Computed properties of Nb4Pt5 (I4/mmm)

This crystal was built from Ta4Co5 (I4/mmm) by replacing Co by Pt, then replacing Ta by Nb.

VASP relaxed the cell in r2SCAN, with PBE PAW potentials (Nb_sv, Pt), a 450 eV cutoff, Gaussian smearing of 0.1 eV. A copy was also relaxed with PBEsol (VASP) and the machine-learned potential PET-OMat-S.

Computing times, on virtual CPUs of a shared Intel Xeon server
Method | k-points | One run
r2SCAN (VASP) | 8×8×8 | not given
r2SCAN (GPAW) | 8×8×8 | 5.4 min on 8 CPUs
PBEsol (VASP) | 8×8×8 | not given
PET-OMat-S | n/a | under 1 s on 1 CPU
One run is the wall time to compute the 9-atom cell from scratch, at fixed geometry with those k-points, plus any analysis of its bands, orbitals and charges, which differs between methods.

The density of states is a broadened average over interpolated bands, and can be 20% or more from the value at the Fermi level itself. The k-mesh alone can make changes of about 3% in the density of states, so its trend here is hardly resolved.

The crystal is tetragonal (I4/mmm). Its primitive cell in extended XYZ format, in Å:
9
Lattice="-4.3776 4.3776 1.9145 4.3776 -4.3776 1.9145 4.3776 4.3776 -1.9145" pbc="T T T"
Pt 0 0 0
Pt 2.903 2.903 0
Pt 1.475 1.475 1.915
Pt 1.475 -1.475 1.915
Pt -1.475 1.475 1.915
Nb 2.845 0 0
Nb 5.911 0 0
Nb 0 2.845 0
Nb 0 5.911 0

Property | Method and value
Formation energy (eV/atom) | r2SCAN gives −0.542, PBEsol gives −0.506, PET-OMat-S gives −0.503
Volume per atom (Å³) | r2SCAN gives 16.31, PBEsol gives 15.96, PET-OMat-S gives 16.64
Bulk modulus (GPa) | PET-OMat-S gives 217
Density of states within 0.4 eV of E_F (states/eV per atom) | r2SCAN gives 0.90, PBEsol gives 0.93

It has no band gap in r2SCAN, and the states at the Fermi level are mainly Nb d and Pt d.

At 0 K, PET-OMat-S finds no imaginary vibration in a supercell of 72 atoms.